Relaxed structures: LiAsO3

The amount of Sn in LiAsO3 was varied, by putting it in place of one As atom in cells of 40 and 20 atoms. In each cell the atoms and the lattice relaxed.

LiAsO3 (R-3), relaxed in PBE (VASP):
{"group": "R-3", "cell": {"a": 4.894, "c": 14.488}, "sites": [["As", "6c", 0, 0, 0.3382], ["Li", "6c", 0, 0, 0.1308], ["O", "18f", 0.008, 0.6314, 0.9274]]}

Sn substituting for As in LiAsO3 (R-3), 12.5% Sn, spin-polarized, relaxed in PBE (VASP):
{"group": "R3", "cell": {"a": 9.925, "c": 14.507}, "sites": [["As", "3a", 0, 0, 0.6615], ["As", "9b", 0.0013, 0.5008, 0.3371], ["As", "9b", 0.0062, 0.5029, 0.6616], ["Li", "3a", 0, 0, 0.1312], ["Li", "3a", 0, 0, 0.8695], ["Li", "9b", 0.1667, 0.8272, 0.4628], ["Li", "9b", 0.1693, 0.3387, 0.2021], ["O", "9b", 0.0003, 0.3127, 0.0709], ["O", "9b", 0.0188, 0.8566, 0.7387], ["O", "9b", 0.023, 0.1697, 0.5935], ["O", "9b", 0.0238, 0.6721, 0.5948], ["O", "9b", 0.1535, 0.4801, 0.5937], ["O", "9b", 0.1549, 0.6671, 0.7365], ["O", "9b", 0.1702, 0.6998, 0.0801], ["O", "9b", 0.1792, 0.0252, 0.2589], ["Sn", "3a", 0, 0, 0.346]]}

Sn substituting for As in LiAsO3 (R-3), 25% Sn, spin-polarized, relaxed in PBE (VASP):
20
Lattice="-5.0189 0 0 -2.5094 -4.3465 0 2.5094 -1.4488 9.7311" pbc="T T T"
As -2.509 -1.449 0.051
O -5.643 -4.313 1.025
O -3.481 -2.731 1.025
O -0.914 -1.649 1.025
Li -2.509 -4.346 1.749
Li -5.019 -2.898 2.99
O -4.179 -4.513 3.799
O -1.819 -2.818 3.799
O -4.04 -1.362 3.799
As -2.509 -1.449 4.793
Sn -2.509 -4.346 5.033
O -0.712 -4.53 5.997
O -3.249 -2.698 5.997
O -1.058 -1.465 5.997
Li 0 -2.898 6.861
Li -2.509 -1.449 7.74
O -4.101 -4.141 8.664
O -1.536 -3.071 8.664
O 0.617 -1.481 8.664
As -2.509 -4.346 9.641
